Relaxed structures: YTaO4

Biaxial strain was applied to YTaO4 in the (100) plane. Positive strain is tensile. The atoms and the rest of the lattice relaxed, so that the only stress is the imposed one.

YTaO4 (P2/c), -2% biaxial strain in the (100) plane, relaxed in r2SCAN:
{"group": "P2/c", "cell": {"a": 5.18, "b": 5.35, "c": 5.199, "beta": 96.16}, "sites": [["O", "4g", 0.253, 0.0765, 0.0956], ["O", "4g", 0.2688, 0.4402, 0.4895], ["Ta", "2f", 0.5, 0.2992, 0.25], ["Y", "2e", 0, 0.2376, 0.75]]}

YTaO4 (P2/c), -2% biaxial strain in the (100) plane, relaxed in PBEsol:
{"group": "P2/c", "cell": {"a": 5.165, "b": 5.31, "c": 5.178, "beta": 96.3}, "sites": [["O", "4g", 0.2521, 0.0732, 0.0946], ["O", "4g", 0.2675, 0.4422, 0.4882], ["Ta", "2f", 0.5, 0.2985, 0.25], ["Y", "2e", 0, 0.2382, 0.75]]}

YTaO4 (P2/c), -1% biaxial strain in the (100) plane, relaxed in r2SCAN:
{"group": "P2/c", "cell": {"a": 5.148, "b": 5.405, "c": 5.252, "beta": 96.34}, "sites": [["O", "4g", 0.2521, 0.0803, 0.0977], ["O", "4g", 0.2685, 0.4386, 0.4908], ["Ta", "2f", 0.5, 0.3023, 0.25], ["Y", "2e", 0, 0.2358, 0.75]]}

YTaO4 (P2/c), +1% biaxial strain in the (100) plane, relaxed in r2SCAN:
{"group": "P2/c", "cell": {"a": 5.083, "b": 5.514, "c": 5.358, "beta": 96.56}, "sites": [["O", "4g", 0.2504, 0.0881, 0.1009], ["O", "4g", 0.2685, 0.4343, 0.4948], ["Ta", "2f", 0.5, 0.3083, 0.25], ["Y", "2e", 0, 0.2317, 0.75]]}

YTaO4 (P2/c), +2% biaxial strain in the (100) plane, relaxed in r2SCAN:
{"group": "P2/c", "cell": {"a": 5.049, "b": 5.569, "c": 5.411, "beta": 96.61}, "sites": [["O", "4g", 0.2495, 0.0924, 0.1022], ["O", "4g", 0.2691, 0.4312, 0.4981], ["Ta", "2f", 0.5, 0.3114, 0.25], ["Y", "2e", 0, 0.2289, 0.75]]}

YTaO4 (P2/c), +2% biaxial strain in the (100) plane, other dimensions held, relaxed in r2SCAN:
{"group": "P2/c", "cell": {"a": 5.117, "b": 5.569, "c": 5.411, "beta": 96.6}, "sites": [["O", "4g", 0.2494, 0.094, 0.1034], ["O", "4g", 0.2718, 0.43, 0.5002], ["Ta", "2f", 0.5, 0.3118, 0.25], ["Y", "2e", 0, 0.2286, 0.75]]}

YTaO4 (P2/c), +2% biaxial strain in the (100) plane, other dimensions held, relaxed in PBEsol:
{"group": "P2/c", "cell": {"a": 5.102, "b": 5.527, "c": 5.39, "beta": 96.83}, "sites": [["O", "4g", 0.2483, 0.0905, 0.1032], ["O", "4g", 0.2696, 0.4332, 0.4975], ["Ta", "2f", 0.5, 0.3113, 0.25], ["Y", "2e", 0, 0.2299, 0.75]]}
